Relaxed structures: SbVC2

Sheets with different numbers of (0001) layers were taken from layered SbVC2, stacked as in the bulk. Indices refer to the conventional cell of the ordered crystal (R3m). Each sheet stands free in vacuum, and its atoms and in-plane lattice relaxed.

A sheet of SbVC2 (R3m), 4 layers, relaxed in PBE+D3(BJ) (VASP):
16
Lattice="3.2753 0 0 -1.6376 2.8365 0 0 0 40.1877" pbc="T T F"
Sb 1.638 0.945 8.023
C 0 0 9.109
V 0 0 11.066
C 0 1.891 11.454
Sb 0 1.891 14.962
C 1.638 0.945 16.049
V 1.638 0.945 18.003
C 0 0 18.391
Sb 0 0 21.82
C 0 1.891 22.907
V 0 1.891 24.862
C 1.638 0.945 25.25
Sb 1.638 0.945 28.73
C 0 0 29.818
V 0 0 31.777
C 0 1.891 32.149
